Computed properties of CoIr2Cu3Al3 (Fmm2)

CoIr2Cu3Al3 was modelled from CoCuAl (Imm2; itself made from Al by substitution) by replacing 66.7% of the Co by Ir in an ordered pattern.

Method
Structure relaxed by r2SCAN in the program VASP. Relaxed separately: PBEsol (VASP) and the machine-learned potential PET-OMat-S.

Computing times, on virtual CPUs of a shared Intel Xeon server
Method | k-points | One run
r2SCAN (VASP) | 9×9×9 | not given
r2SCAN (GPAW) | 9×9×9 | 18 min on 8 CPUs
PBEsol (VASP) | 9×9×9 | not given
MS1 (VASP) | 9×9×9 | not given
PET-OMat-S | n/a | under 1 s on 1 CPU
One run is the wall time to compute the 9-atom cell from scratch, at fixed geometry with those k-points, plus any analysis of its bands, orbitals and charges, which differs between methods.

The properties listed below are for a state with no moment on Co. The density of states is a broadened average over interpolated bands, and can be 20% or more from the value at the Fermi level itself.

Structure
Orthorhombic, Fmm2 (No. 42), with a = 4.166 Å, b = 12.512 Å, c = 8.716 Å
Al 8c (0, 0.3361, 0.334), 4a (0, 0, 0.324)
Ir 8c (0, 0.1666, 0.173)
Co 4a (0, 0, 0.673)
Cu 8c (0, 0.1600, 0.496), 4a (0, 0, 0.996)

Stability
At 0 K, PET-OMat-S finds no imaginary vibration in a supercell of 72 atoms.

Properties
Method | Formation energy (eV/atom) | Volume per atom (Å³) | Bulk modulus (GPa) | Density of states within 0.4 eV of E_F (states/eV per atom)
r2SCAN | −0.372 | 12.62 | n/a | 0.42
PBEsol | −0.347 | 12.54 | n/a | 0.49
PET-OMat-S | −0.354 | 12.96 | 170 | n/a

It has no band gap in r2SCAN, and the states at the Fermi level are mainly Co d, Ir d and Cu d. RPA@r2SCAN in the program VASP has no result, as it didn't converge within the allowed steps.